Computed properties of Zn2SnGeN4 (Pmn21)

The starting structure is a calculated one from the Alexandria database (agm004852103).

HSE06: hybrid DFT (VASP), gave the structure
r2SCAN: meta-GGA DFT (VASP), relaxed for itself
PET-MAD-S 1.6: machine-learned potential, relaxed for itself

Computing times, on virtual CPUs of a shared Intel Xeon server
Method | k-points | One run
HSE06 (VASP) | 2×3×3 | not given
r2SCAN (VASP) | 4×5×5 | not given
GLLB-SC (GPAW) | 4×5×5 | 5.2 min on 4 CPUs
DD-r2SCANH (VASP) | 2×3×3 | not given
PET-MAD-S 1.6 | n/a | under 1 s on 1 CPU
One run is the wall time to compute the 16-atom cell from scratch, at fixed geometry with those k-points, plus any analysis of its bands, orbitals and charges, which differs between methods. One run of DD-r2SCANH (VASP) leaves out the run for its permittivity. Semilocal runs correct the energies, forces and stresses of HSE06 (VASP) for a coarse k-mesh, and a single run's time leaves them out.

The HSE06 k-mesh is coarse, which can put its gap about 0.1 eV off.

Property | HSE06 | r2SCAN | PET-MAD-S 1.6
Band gap (eV) | 2.01 | 1.03 | n/a
Formation energy (eV/atom) | −0.148 | −0.235 | −0.246
Volume per atom (Å³) | 12.36 | 12.38 | 12.34
Bulk modulus (GPa) | n/a | n/a | 163
Harmonic-mean electron mass (m_e) | n/a | 0.131 | n/a
Harmonic-mean hole mass (m_e) | n/a | 0.37 | n/a

In HSE06 the gap is direct; the valence edge is mainly N p.

At 0 K, PET-MAD-S 1.6 finds no imaginary vibration in a supercell of 32 atoms.

The crystal is orthorhombic (Pmn21). Its primitive cell in POSCAR format:
Zn2SnGeN4
1.0
0 6.4834 0
0 0 5.7198
5.3325 0 0
N Zn Ge Sn
8 4 2 2
Direct
0 0.6373 0.1137
0.5 0.3627 0.6137
0 0.3283 0.6507
0.5 0.6717 0.1507
0.2344 0.1737 0.1148
0.2656 0.8263 0.6148
0.7656 0.1737 0.1148
0.7344 0.8263 0.6148
0.2491 0.8342 0.0006
0.2509 0.1658 0.5006
0.7509 0.8342 0.0006
0.7491 0.1658 0.5006
0 0.329 0.9988
0.5 0.671 0.4988
0 0.6578 0.5001
0.5 0.3422 0.0001

Zn has 4 N at 2.04 to 2.06 Å; Sn has 4 N at 2.05 to 2.07 Å; Ge has 4 N at 1.86 to 1.87 Å.